Relaxed structures: LaGeTeO6

In LaGeTeO6, every La atom was replaced by Y or Lu. Each began in the structure of LaGeTeO6, and the atoms and the lattice relaxed within its symmetry.

LaGeTeO6 (P312), unstable to distortion according to a learned potential, relaxed in r2SCAN (VASP):
{"group": "P312", "cell": {"a": 5.229, "c": 5.209}, "sites": [["Ge", "1d", "1/3", "2/3", 0.5], ["La", "1a", 0, 0, 0], ["O", "6l", 0.0199, 0.3829, 0.7102], ["Te", "1f", "2/3", "1/3", 0.5]]}

LaGeTeO6 (P312), unstable to distortion according to a learned potential, relaxed in PBEsol (VASP):
{"group": "P312", "cell": {"a": 5.227, "c": 5.181}, "sites": [["Ge", "1d", "1/3", "2/3", 0.5], ["La", "1a", 0, 0, 0], ["O", "6l", 0.0205, 0.3814, 0.7129], ["Te", "1f", "2/3", "1/3", 0.5]]}

LaGeTeO6 (P312), unstable to distortion according to a learned potential, relaxed in SOGGA11 (VASP):
{"group": "P312", "cell": {"a": 5.235, "c": 5.328}, "sites": [["Ge", "1d", "1/3", "2/3", 0.5], ["La", "1a", 0, 0, 0], ["O", "6l", 0.0181, 0.379, 0.7074], ["Te", "1f", "2/3", "1/3", 0.5]]}

YGeTeO6 (P312), unstable to distortion according to a learned potential, relaxed in PBEsol (VASP):
{"group": "P312", "cell": {"a": 5.175, "c": 4.852}, "sites": [["Ge", "1d", "1/3", "2/3", 0.5], ["O", "6l", 0.0211, 0.3699, 0.7237], ["Te", "1f", "2/3", "1/3", 0.5], ["Y", "1a", 0, 0, 0]]}

YGeTeO6 (P312), unstable to distortion according to a learned potential, relaxed in SOGGA11 (VASP):
{"group": "P312", "cell": {"a": 5.167, "c": 5.051}, "sites": [["Ge", "1d", "1/3", "2/3", 0.5], ["O", "6l", 0.0189, 0.3691, 0.7168], ["Te", "1f", "2/3", "1/3", 0.5], ["Y", "1a", 0, 0, 0]]}

LuGeTeO6 (P312), unstable to distortion according to a learned potential, relaxed in PBEsol (VASP):
{"group": "P312", "cell": {"a": 5.163, "c": 4.757}, "sites": [["Ge", "1d", "1/3", "2/3", 0.5], ["Lu", "1a", 0, 0, 0], ["O", "6l", 0.0211, 0.3667, 0.7271], ["Te", "1f", "2/3", "1/3", 0.5]]}

LuGeTeO6 (P312), unstable to distortion according to a learned potential, relaxed in SOGGA11 (VASP):
{"group": "P312", "cell": {"a": 5.158, "c": 4.993}, "sites": [["Ge", "1d", "1/3", "2/3", 0.5], ["Lu", "1a", 0, 0, 0], ["O", "6l", 0.0189, 0.3675, 0.7188], ["Te", "1f", "2/3", "1/3", 0.5]]}

LuGeTeO6 (P312), held on the lattice of LaGeTeO6, relaxed in r2SCAN (VASP):
{"group": "P312", "cell": {"a": 5.229, "c": 5.209}, "sites": [["Ge", "1d", "1/3", "2/3", 0.5], ["Lu", "1a", 0, 0, 0], ["O", "6l", 0.0196, 0.367, 0.7124], ["Te", "1f", "2/3", "1/3", 0.5]]}

LuGeTeO6 (P312), held on the lattice of LaGeTeO6, relaxed in PBEsol (VASP):
{"group": "P312", "cell": {"a": 5.227, "c": 5.181}, "sites": [["Ge", "1d", "1/3", "2/3", 0.5], ["Lu", "1a", 0, 0, 0], ["O", "6l", 0.02, 0.3658, 0.715], ["Te", "1f", "2/3", "1/3", 0.5]]}

LuGeTeO6 (P312), held on the lattice of LaGeTeO6, relaxed in SOGGA11 (VASP):
{"group": "P312", "cell": {"a": 5.234, "c": 5.328}, "sites": [["Ge", "1d", "1/3", "2/3", 0.5], ["Lu", "1a", 0, 0, 0], ["O", "6l", 0.0176, 0.368, 0.7098], ["Te", "1f", "2/3", "1/3", 0.5]]}
